Relaxed structures: Ti2NbSn

In Ti2NbSn, one Nb atom in 8 was replaced by Zr or Hf. All runs used one cell of 32 atoms, in which the atoms and the lattice relaxed.

Ti2NbSn (P42/mmc), relaxed in r2SCAN+SOC:
{"group": "P4_2/mmc", "cell": {"a": 5.285, "c": 5.195}, "sites": [["Nb", "2f", 0.5, 0.5, 0.25], ["Sn", "2d", 0, 0.5, 0.5], ["Ti", "4l", 0, 0.2469, 0]]}

Ti2NbSn (P42/mmc), relaxed in HSEsol:
{"group": "P4_2/mmc", "cell": {"a": 5.256, "c": 5.085}, "sites": [["Nb", "2f", 0.5, 0.5, 0.25], ["Sn", "2d", 0, 0.5, 0.5], ["Ti", "4l", 0, 0.2425, 0]]}

Zr substituting for Nb in Ti2NbSn (P42/mmc), 1 in 8, relaxed in r2SCAN:
{"group": "I-4m2", "cell": {"a": 10.603, "c": 10.425}, "sites": [["Nb", "2a", 0, 0, 0], ["Nb", "2b", 0, 0, 0.5], ["Nb", "2d", 0, 0.5, 0.75], ["Nb", "4e", 0, 0, 0.2506], ["Nb", "4f", 0, 0.5, 0.5078], ["Sn", "8i", 0, 0.2489, 0.3758], ["Sn", "8i", 0, 0.249, 0.8745], ["Ti", "16j", 0.1267, 0.2507, 0.6251], ["Ti", "16j", 0.1268, 0.247, 0.1228], ["Zr", "2c", 0, 0.5, 0.25]]}

Zr substituting for Nb in Ti2NbSn (P42/mmc), 1 in 8, relaxed in PBEsol:
{"group": "I-4m2", "cell": {"a": 10.49, "c": 10.357}, "sites": [["Nb", "2a", 0, 0, 0], ["Nb", "2b", 0, 0, 0.5], ["Nb", "2d", 0, 0.5, 0.75], ["Nb", "4e", 0, 0, 0.2499], ["Nb", "4f", 0, 0.5, 0.5062], ["Sn", "8i", 0, 0.2487, 0.3758], ["Sn", "8i", 0, 0.2494, 0.8747], ["Ti", "16j", 0.1263, 0.2505, 0.6252], ["Ti", "16j", 0.1268, 0.2474, 0.1231], ["Zr", "2c", 0, 0.5, 0.25]]}

Zr substituting for Nb in Ti2NbSn (P42/mmc), 1 in 8, relaxed in r2SCAN+SOC:
{"group": "I-4m2", "cell": {"a": 10.6, "c": 10.428}, "sites": [["Nb", "2a", 0, 0, 0], ["Nb", "2b", 0, 0, 0.5], ["Nb", "2d", 0, 0.5, 0.75], ["Nb", "4e", 0, 0, 0.2506], ["Nb", "4f", 0, 0.5, 0.5076], ["Sn", "8i", 0, 0.2489, 0.3758], ["Sn", "8i", 0, 0.2491, 0.8744], ["Ti", "16j", 0.1267, 0.2507, 0.6251], ["Ti", "16j", 0.1267, 0.247, 0.1228], ["Zr", "2c", 0, 0.5, 0.25]]}

Zr substituting for Nb in Ti2NbSn (P42/mmc), 1 in 8, relaxed in HSE06:
{"group": "I-4m2", "cell": {"a": 10.628, "c": 10.301}, "sites": [["Nb", "2a", 0, 0, 0], ["Nb", "2b", 0, 0, 0.5], ["Nb", "2d", 0, 0.5, 0.75], ["Nb", "4e", 0, 0, 0.2506], ["Nb", "4f", 0, 0.5, 0.5078], ["Sn", "8i", 0, 0.2487, 0.3755], ["Sn", "8i", 0, 0.2494, 0.875], ["Ti", "16j", 0.128, 0.2514, 0.625], ["Ti", "16j", 0.1291, 0.246, 0.1229], ["Zr", "2c", 0, 0.5, 0.25]]}

Hf substituting for Nb in Ti2NbSn (P42/mmc), 1 in 8, relaxed in r2SCAN:
{"group": "I-4m2", "cell": {"a": 10.579, "c": 10.457}, "sites": [["Hf", "2c", 0, 0.5, 0.25], ["Nb", "2a", 0, 0, 0], ["Nb", "2b", 0, 0, 0.5], ["Nb", "2d", 0, 0.5, 0.75], ["Nb", "4e", 0, 0, 0.2528], ["Nb", "4f", 0, 0.5, 0.5105], ["Sn", "8i", 0, 0.2481, 0.8738], ["Sn", "8i", 0, 0.2504, 0.3762], ["Ti", "16j", 0.1253, 0.2476, 0.1227], ["Ti", "16j", 0.1271, 0.2504, 0.6251]]}

Hf substituting for Nb in Ti2NbSn (P42/mmc), 1 in 8, relaxed in PBEsol:
{"group": "I-4m2", "cell": {"a": 10.47, "c": 10.382}, "sites": [["Hf", "2c", 0, 0.5, 0.25], ["Nb", "2a", 0, 0, 0], ["Nb", "2b", 0, 0, 0.5], ["Nb", "2d", 0, 0.5, 0.75], ["Nb", "4e", 0, 0, 0.2517], ["Nb", "4f", 0, 0.5, 0.5088], ["Sn", "8i", 0, 0.2486, 0.8741], ["Sn", "8i", 0, 0.2499, 0.3763], ["Ti", "16j", 0.1254, 0.2479, 0.123], ["Ti", "16j", 0.1268, 0.2503, 0.6252]]}

Hf substituting for Nb in Ti2NbSn (P42/mmc), 1 in 8, relaxed in r2SCAN+SOC:
{"group": "I-4m2", "cell": {"a": 10.577, "c": 10.456}, "sites": [["Hf", "2c", 0, 0.5, 0.25], ["Nb", "2a", 0, 0, 0], ["Nb", "2b", 0, 0, 0.5], ["Nb", "2d", 0, 0.5, 0.75], ["Nb", "4e", 0, 0, 0.2527], ["Nb", "4f", 0, 0.5, 0.5103], ["Sn", "8i", 0, 0.2482, 0.8738], ["Sn", "8i", 0, 0.2504, 0.3762], ["Ti", "16j", 0.1253, 0.2476, 0.1227], ["Ti", "16j", 0.1272, 0.2504, 0.625]]}

Hf substituting for Nb in Ti2NbSn (P42/mmc), 1 in 8, relaxed in HSE06:
{"group": "I-4m2", "cell": {"a": 10.602, "c": 10.351}, "sites": [["Hf", "2c", 0, 0.5, 0.25], ["Nb", "2a", 0, 0, 0], ["Nb", "2b", 0, 0, 0.5], ["Nb", "2d", 0, 0.5, 0.75], ["Nb", "4e", 0, 0, 0.2536], ["Nb", "4f", 0, 0.5, 0.512], ["Sn", "8i", 0, 0.2482, 0.8742], ["Sn", "8i", 0, 0.2503, 0.3761], ["Ti", "16j", 0.1276, 0.2463, 0.1222], ["Ti", "16j", 0.1282, 0.2511, 0.6252]]}

Hf substituting for Nb in Ti2NbSn (P42/mmc), 1 in 8, relaxed in HSEsol:
{"group": "I-4m2", "cell": {"a": 10.518, "c": 10.252}, "sites": [["Hf", "2c", 0, 0.5, 0.25], ["Nb", "2a", 0, 0, 0], ["Nb", "2b", 0, 0, 0.5], ["Nb", "2d", 0, 0.5, 0.75], ["Nb", "4e", 0, 0, 0.2526], ["Nb", "4f", 0, 0.5, 0.5113], ["Sn", "8i", 0, 0.2485, 0.8743], ["Sn", "8i", 0, 0.2501, 0.3758], ["Ti", "16j", 0.128, 0.2467, 0.1223], ["Ti", "16j", 0.1282, 0.2511, 0.625]]}
